Crystal record: Li4Ga4S4Te3Se (P1)

Li4Ga4S4Te3Se was modelled from CuGaSTe (Cc) by replacing Cu by Li, then replacing 25% of the Te by Se in an ordered pattern.

Method
The geometry is from HSE06 (420 eV cutoff). Values from r2SCAN and the machine-learned potential PET-OMat-S follow a separate relaxation.

Computing times, on virtual CPUs of a shared AMD EPYC server
Method | k-points | One run
HSE06 | 4×4×3 | 1.8 min on 4 CPUs
r2SCAN | 4×4×3 | 3.1 min on 1 CPU
r2SCAN+SOC | 4×4×3 | 3 min on 4 CPUs
B3LYP+SOC | 2×2×2 | 2.5 min on 4 CPUs
PET-OMat-S | n/a | under 1 s on 1 CPU
One run is the wall time to compute the 16-atom cell from scratch, at fixed geometry with those k-points, plus any analysis of its bands, orbitals and charges, which differs between methods.

Spin-orbit coupling is left out of the properties listed below, though the crystal holds Te. The formation energy's elemental references include the S8 molecule.

Structure
The crystal is triclinic (P1). Its primitive cell in extended XYZ format, in Å:
16
Lattice="-0.1737 -4.2175 -5.4674 -0.1289 4.1656 -5.429 8.3622 0.0454 0.1064" pbc="T T T"
S 4.096 -0.981 -9.447
S 0.001 -0.941 -4.132
S 2.032 0.888 -6.787
S 6.388 0.913 -1.281
Li 4.153 1.298 -5.5
Li 8.15 -2.888 -5.368
Li 1.97 -1.302 -2.757
Li 6.012 -1.148 -7.929
Ga 2.184 -0.979 -8.152
Ga 6.541 -0.962 -2.615
Ga 0.118 0.937 -5.486
Ga 4.36 -3.304 -5.388
Se 6.46 1.162 -6.73
Te 2.34 1.039 -1.316
Te 0.143 3.102 -4.051
Te 4.374 -1.082 -4.052

Properties
Property | Method and value
Band gap (eV) | HSE06 gives 2.99, r2SCAN gives 2.53
Formation energy (eV/atom) | HSE06 gives −0.969, r2SCAN gives −0.992, PET-OMat-S gives −0.850
Volume per atom (Å³) | HSE06 gives 23.86, r2SCAN gives 23.87, PET-OMat-S gives 24.43
Bulk modulus (GPa) | PET-OMat-S gives 34

In HSE06 the gap is direct in this ordered cell.

Stability
At 0 K, PET-OMat-S finds no imaginary vibration in a supercell of 64 atoms. Its HSE06 energy of mixing from LiGaSTe and LiGaSSe in the Cc structure is +5 meV/atom.